Computed properties of PuBr3 (P63/m)

PuBr3 was modelled from PuCl3 (P63/m) by replacing Cl by Br.

We optimised the atoms and lattice with plane-wave PBEsol in VASP, keeping the symmetry.

Computing times, on virtual CPUs of a shared Intel Xeon server
Method | k-points | One run
PBEsol (VASP) | 6×6×8 | 2.2 min on 16 CPUs
r2SCAN (VASP) | 6×6×8 | 9.3 min on 8 CPUs
HSE06 (VASP) | 3×3×5 | 31 min on 16 CPUs
One run is the wall time to compute the 8-atom cell from scratch, at fixed geometry with those k-points, plus any analysis of its bands, orbitals and charges, which differs between methods.

PBEsol often misses the gap of magnetic compounds like this one. The formation energy's elemental references include the Br2 molecule. In compounds of U, Np and Pu the orbital moment opposes the spin and is usually the larger, so a spin moment doesn't compare with a measured moment. A false metallic state tends to favour parallel spins. Real UO2, for one, is an antiferromagnet, and NpO2 and PuO2 have no ordered moment. Spin-orbit coupling is left out of the properties listed below, though it is strong in a 5f shell. Energies that count from Pu use its fcc form with parallel spins, and not the stable α phase. PBEsol: Without a Hubbard U, the 5f levels lie too near the Fermi level, and PBEsol's volumes for magnetic 5f compounds are typically 4 to 5% below the measured ones. The spins were started parallel, and another order may lie lower.

The crystal is hexagonal (P63/m). Its primitive cell in JSON:
{"lattice_angstrom": [[7.7943, 0.0, 0.0], [-3.8972, 6.7501, 0.0], [0.0, 0.0, 4.2715]], "species": ["Br", "Br", "Br", "Br", "Br", "Br", "Pu", "Pu"], "fractional": [[0.3862, 0.0856, 0.25], [0.6138, 0.9144, 0.75], [0.3006, 0.3862, 0.75], [0.6994, 0.6138, 0.25], [0.9144, 0.3006, 0.25], [0.0856, 0.6994, 0.75], [0.3333, 0.6667, 0.25], [0.6667, 0.3333, 0.75]]}

Property | PBEsol
Formation energy (eV/atom) | −1.738
Spin moment per atom (μB) | 1.25
Volume per atom (Å³) | 28.09

The machine-learned potential SevenNet-0 has no result, as it relaxes the crystal to another structure.